Crystal record: LiW3S6 (P-3m1)

This crystal was derived from LiMo3Se6 (P-3m1; itself made from LiTi3Se6 by substitution) by replacing Se by S, then replacing Mo by W.

How was it computed?
Structure relaxed by PBE+D3(BJ) in the program VASP.

Computing times, on virtual CPUs of a shared server
Method | k-points | One run
PBE+D3(BJ) (VASP) | 11×11×2 | 3.2 min on 1 CPU
LAK (VASP) | 11×11×2 | 16 min on 1 CPU
One run is the wall time to compute the 10-atom cell from scratch, at fixed geometry with those k-points, plus any analysis of its bands, orbitals and charges, which differs between methods.

A machine-learned potential finds that this structure, once disturbed, distorts and gains at least 123 meV per atom. The density of states is a broadened average over interpolated bands, and can be 20% or more from the value at the Fermi level itself. The formation energy's elemental references include the S8 molecule.

What does the calculation predict?
Property | PBE+D3(BJ)
Formation energy (eV/atom) | −0.734
Volume per atom (Å³) | 16.13
Density of states at E_F (states/eV per atom) | 0.48

It has no band gap in PBE+D3(BJ), and the states at the Fermi level are mainly W d and S p.

Where are the atoms?
The crystal is trigonal (P-3m1). Its primitive cell in POSCAR format:
LiW3S6
1.0
3.2035 0 0
-1.6018 2.7743 0
0 0 18.1443
Li S W
1 6 3
Direct
0 0 0.5
0.3333 0.6667 0.4111
0.6667 0.3333 0.5889
0.3333 0.6667 0.7636
0.6667 0.3333 0.2364
0.3333 0.6667 0.0862
0.6667 0.3333 0.9138
0 0 0
0 0 0.3221
0 0 0.6779